Relaxed structures: BaAgAl3

In BaAgAl3, every Ba atom was replaced by Pr or Eu. Each began in the structure of BaAgAl3, and the atoms and the lattice relaxed within its symmetry.

BaAgAl3 (I4mm), relaxed in PBEsol+U (VASP):
{"group": "I4mm", "cell": {"a": 4.458, "c": 11.45}, "sites": [["Ag", "2a", 0, 0, 0.6254], ["Al", "2a", 0, 0, 0.3894], ["Al", "4b", 0, 0.5, 0.2513], ["Ba", "2a", 0, 0, 0.9993]]}

BaAgAl3 (I4mm), relaxed in HSE06 (our DFT code):
{"group": "I4mm", "cell": {"a": 4.478, "c": 11.722}, "sites": [["Ag", "2a", 0, 0, 0.6247], ["Al", "2a", 0, 0, 0.3869], ["Al", "4b", 0, 0.5, 0.253], ["Ba", "2a", 0, 0, 0.9991]]}

BaAgAl3 (I4mm), relaxed in HSEsol (our DFT code):
{"group": "I4mm", "cell": {"a": 4.444, "c": 11.569}, "sites": [["Ag", "2a", 0, 0, 0.6249], ["Al", "2a", 0, 0, 0.3883], ["Al", "4b", 0, 0.5, 0.2524], ["Ba", "2a", 0, 0, 0.9988]]}

PrAgAl3 (I4mm), spin-polarized, relaxed in PBEsol (our DFT code):
{"group": "I4mm", "cell": {"a": 4.256, "c": 11.06}, "sites": [["Ag", "2a", 0, 0, 0.6236], ["Al", "2a", 0, 0, 0.3989], ["Al", "4b", 0, 0.5, 0.2526], ["Pr", "2a", 0, 0, 0.989]]}

PrAgAl3 (I4mm), spin-polarized, relaxed in r2SCAN (our DFT code):
{"group": "I4mm", "cell": {"a": 4.305, "c": 11.151}, "sites": [["Ag", "2a", 0, 0, 0.624], ["Al", "2a", 0, 0, 0.3972], ["Al", "4b", 0, 0.5, 0.2527], ["Pr", "2a", 0, 0, 0.9901]]}

PrAgAl3 (I4mm), spin-polarized, relaxed in HSEsol (our DFT code):
{"group": "I4mm", "cell": {"a": 4.274, "c": 11.006}, "sites": [["Ag", "2a", 0, 0, 0.6245], ["Al", "2a", 0, 0, 0.3985], ["Al", "4b", 0, 0.5, 0.2522], ["Pr", "2a", 0, 0, 0.9893]]}

EuAgAl3 (I4mm), spin-polarized, relaxed in PBEsol+U (VASP):
{"group": "I4mm", "cell": {"a": 4.279, "c": 11.359}, "sites": [["Ag", "2a", 0, 0, 0.6198], ["Al", "2a", 0, 0, 0.3949], ["Al", "4b", 0, 0.5, 0.252], ["Eu", "2a", 0, 0, 0.9981]]}

EuAgAl3 (I4mm), spin-polarized, relaxed in r2SCAN (our DFT code):
{"group": "I4mm", "cell": {"a": 4.284, "c": 11.378}, "sites": [["Ag", "2a", 0, 0, 0.6198], ["Al", "2a", 0, 0, 0.3945], ["Al", "4b", 0, 0.5, 0.2527], ["Eu", "2a", 0, 0, 0.9969]]}

EuAgAl3 (I4mm), spin-polarized, relaxed in HSE06 (our DFT code):
{"group": "I4mm", "cell": {"a": 4.307, "c": 11.544}, "sites": [["Ag", "2a", 0, 0, 0.6192], ["Al", "2a", 0, 0, 0.3929], ["Al", "4b", 0, 0.5, 0.2535], ["Eu", "2a", 0, 0, 0.9975]]}

EuAgAl3 (I4mm), spin-polarized, relaxed in HSEsol (our DFT code):
{"group": "I4mm", "cell": {"a": 4.274, "c": 11.398}, "sites": [["Ag", "2a", 0, 0, 0.6197], ["Al", "2a", 0, 0, 0.3942], ["Al", "4b", 0, 0.5, 0.2529], ["Eu", "2a", 0, 0, 0.997]]}
